Relaxed structures: Sc4Ru7Ge6

In Sc4Ru7Ge6, one Ru atom in 14 (6-fold site) was replaced by Mn or Ir. All runs used one cell of 34 atoms, in which the atoms and the lattice relaxed.

Sc4Ru7Ge6 (Im-3m), relaxed in LDA (VASP):
{"group": "Im-3m", "cell": {"a": 8.015}, "sites": [["Ge", "12e", 0, 0, 0.3084], ["Ru", "2a", 0, 0, 0], ["Ru", "12d", 0, 0.25, 0.5], ["Sc", "8c", 0.25, 0.25, 0.25]]}

Sc4Ru7Ge6 (Im-3m), relaxed in r2SCAN+rVV10 (our DFT code):
{"group": "Im-3m", "cell": {"a": 8.086}, "sites": [["Ge", "12e", 0, 0, 0.3101], ["Ru", "2a", 0, 0, 0], ["Ru", "12d", 0, 0.25, 0.5], ["Sc", "8c", 0.25, 0.25, 0.25]]}

Sc4Ru7Ge6 (Im-3m), relaxed in HSE06 (our DFT code):
{"group": "Im-3m", "cell": {"a": 8.087}, "sites": [["Ge", "12e", 0, 0, 0.3118], ["Ru", "2a", 0, 0, 0], ["Ru", "12d", 0, 0.25, 0.5], ["Sc", "8c", 0.25, 0.25, 0.25]]}

Mn substituting for Ru (6-fold site) in Sc4Ru7Ge6 (Im-3m), 1 in 14, spin-polarized, relaxed in r2SCAN (our DFT code):
{"group": "Pm-3m", "cell": {"a": 8.123}, "sites": [["Ge", "6e", 0, 0, 0.3124], ["Ge", "6f", 0.1894, 0.5, 0.5], ["Mn", "1a", 0, 0, 0], ["Ru", "1b", 0.5, 0.5, 0.5], ["Ru", "12h", 0, 0.2505, 0.5], ["Sc", "8g", 0.2516, 0.2516, 0.2516]]}

Mn substituting for Ru (6-fold site) in Sc4Ru7Ge6 (Im-3m), 1 in 14, spin-polarized, relaxed in PBEsol (our DFT code):
{"group": "Pm-3m", "cell": {"a": 8.054}, "sites": [["Ge", "6e", 0, 0, 0.3059], ["Ge", "6f", 0.1907, 0.5, 0.5], ["Mn", "1a", 0, 0, 0], ["Ru", "1b", 0.5, 0.5, 0.5], ["Ru", "12h", 0, 0.2494, 0.5], ["Sc", "8g", 0.2509, 0.2509, 0.2509]]}

Mn substituting for Ru (6-fold site) in Sc4Ru7Ge6 (Im-3m), 1 in 14, spin-polarized, relaxed in r2SCAN+rVV10 (our DFT code):
{"group": "Pm-3m", "cell": {"a": 8.098}, "sites": [["Ge", "6e", 0, 0, 0.3114], ["Ge", "6f", 0.1898, 0.5, 0.5], ["Mn", "1a", 0, 0, 0], ["Ru", "1b", 0.5, 0.5, 0.5], ["Ru", "12h", 0, 0.2504, 0.5], ["Sc", "8g", 0.2515, 0.2515, 0.2515]]}

Mn substituting for Ru (6-fold site) in Sc4Ru7Ge6 (Im-3m), 1 in 14, spin-polarized, relaxed in HSE06 (our DFT code):
{"group": "Pm-3m", "cell": {"a": 8.116}, "sites": [["Ge", "6e", 0, 0, 0.3175], ["Ge", "6f", 0.1888, 0.5, 0.5], ["Mn", "1a", 0, 0, 0], ["Ru", "1b", 0.5, 0.5, 0.5], ["Ru", "12h", 0, 0.2513, 0.5], ["Sc", "8g", 0.2525, 0.2525, 0.2525]]}

Ir substituting for Ru (6-fold site) in Sc4Ru7Ge6 (Im-3m), 1 in 14, relaxed in r2SCAN (our DFT code):
{"group": "Pm-3m", "cell": {"a": 8.114}, "sites": [["Ge", "6e", 0, 0, 0.3119], ["Ge", "6f", 0.1894, 0.5, 0.5], ["Ir", "1a", 0, 0, 0], ["Ru", "1b", 0.5, 0.5, 0.5], ["Ru", "12h", 0, 0.2503, 0.5], ["Sc", "8g", 0.2507, 0.2507, 0.2507]]}

Ir substituting for Ru (6-fold site) in Sc4Ru7Ge6 (Im-3m), 1 in 14, relaxed in PBEsol (our DFT code):
{"group": "Pm-3m", "cell": {"a": 8.065}, "sites": [["Ge", "6e", 0, 0, 0.3107], ["Ge", "6f", 0.1911, 0.5, 0.5], ["Ir", "1a", 0, 0, 0], ["Ru", "1b", 0.5, 0.5, 0.5], ["Ru", "12h", 0, 0.2504, 0.5], ["Sc", "8g", 0.2506, 0.2506, 0.2506]]}

Ir substituting for Ru (6-fold site) in Sc4Ru7Ge6 (Im-3m), 1 in 14, relaxed in LDA (VASP):
{"group": "Pm-3m", "cell": {"a": 8.022}, "sites": [["Ge", "6e", 0, 0, 0.3105], ["Ge", "6f", 0.1917, 0.5, 0.5], ["Ir", "1a", 0, 0, 0], ["Ru", "1b", 0.5, 0.5, 0.5], ["Ru", "12h", 0, 0.2505, 0.5], ["Sc", "8g", 0.2505, 0.2505, 0.2505]]}

Ir substituting for Ru (6-fold site) in Sc4Ru7Ge6 (Im-3m), 1 in 14, relaxed in r2SCAN+rVV10 (our DFT code):
{"group": "Pm-3m", "cell": {"a": 8.09}, "sites": [["Ge", "6e", 0, 0, 0.3115], ["Ge", "6f", 0.1898, 0.5, 0.5], ["Ir", "1a", 0, 0, 0], ["Ru", "1b", 0.5, 0.5, 0.5], ["Ru", "12h", 0, 0.2503, 0.5], ["Sc", "8g", 0.2506, 0.2506, 0.2506]]}

Ir substituting for Ru (6-fold site) in Sc4Ru7Ge6 (Im-3m), 1 in 14, relaxed in HSE06 (our DFT code):
{"group": "Pm-3m", "cell": {"a": 8.093}, "sites": [["Ge", "6e", 0, 0, 0.3134], ["Ge", "6f", 0.1881, 0.5, 0.5], ["Ir", "1a", 0, 0, 0], ["Ru", "1b", 0.5, 0.5, 0.5], ["Ru", "12h", 0, 0.2502, 0.5], ["Sc", "8g", 0.2507, 0.2507, 0.2507]]}
